Crystal record: Eu3RhB4 (Immm)

The starting structure is that of Sc3OsC4 (C2/m), with Sc replaced by Eu, Os replaced by Rh, and C replaced by B.

VASP relaxed the atoms and the lattice in PBE+U, with PBE PAW potentials (B, Rh_pv, Eu), a 520 eV cutoff, Gaussian smearing of 0.1 eV, U = 6 eV on Eu f and 6×6×3 k-points along the computed cell's own vectors. The spins are collinear and spin–orbit coupling is left out, so no moment has an orbital part. An atom's moment is the part within a sphere round it, so the atoms' moments needn't add up to the cell's. In a test, a search of spin orders like the one below ended with antiparallel spins for three in four known antiferromagnets, and with parallel ones for seven in eight ferromagnets.

Computing times, on virtual CPUs of a shared Intel Xeon server
Method | k-points | Work | Runs | Total CPU time
PBE+U (VASP) | 6×6×3 | 1 cell of 16 atoms, relaxed | 5 | 38 h
A total includes any relaxation, mostly from another method's geometry, and further runs for band edges, spin states, other properties or references, whose cells and meshes can differ.

The atoms moved far, or the cell changed much in shape, as it relaxed. So its bonds may not be those of the starting structure. The PBE+U formation energy is against the pure elements, each relaxed by the same method, and has no fitted corrections. In a test on known compounds, such values lay typically 0.05 eV per atom from measured enthalpies, and over 0.18 in one case of ten. It doesn't show whether the crystal is stable against other compounds.

The crystal is orthorhombic, Immm (No. 71), with a = 4.920 Å, b = 5.399 Å, c = 11.649 Å. These and the sites are of the conventional cell, and the computed one has 16 atoms.

Element | Site | Position | Spin moment in PBE+U (μB)
B | 8l | 0, 0.1506, 0.4195 | −0.02
Rh | 2b | 1/2, 0, 0 | −0.04
Eu | 2d | 0, 1/2, 0 | 6.72
Eu | 4i | 0, 0, 0.1873 | 6.78

Net spin moment of the 16-atom cell: PBE+U gives 43.19 μB
Formation energy: PBE+U gives −0.066 eV/atom
Volume: PBE+U gives 19.34 Å³ per atom

In PBE+U the state given has parallel spins, and no gap or one of under 0.1 eV. Its spins started with sizes of 7 μB on Eu. The crystal was first relaxed from a start with parallel spins, and two other patterns of signs were then tried at that geometry. The first state is the one given. The nearest other had antiparallel spins that cancel, and lay 14 meV per atom of Eu above it. An order that wasn't tried may lie lower. The relaxation kept the symmetry of the atoms and their starting spins. Any distortions of under 0.02 Å were then averaged out. The crystal started in the space group C2/m and ended in Immm.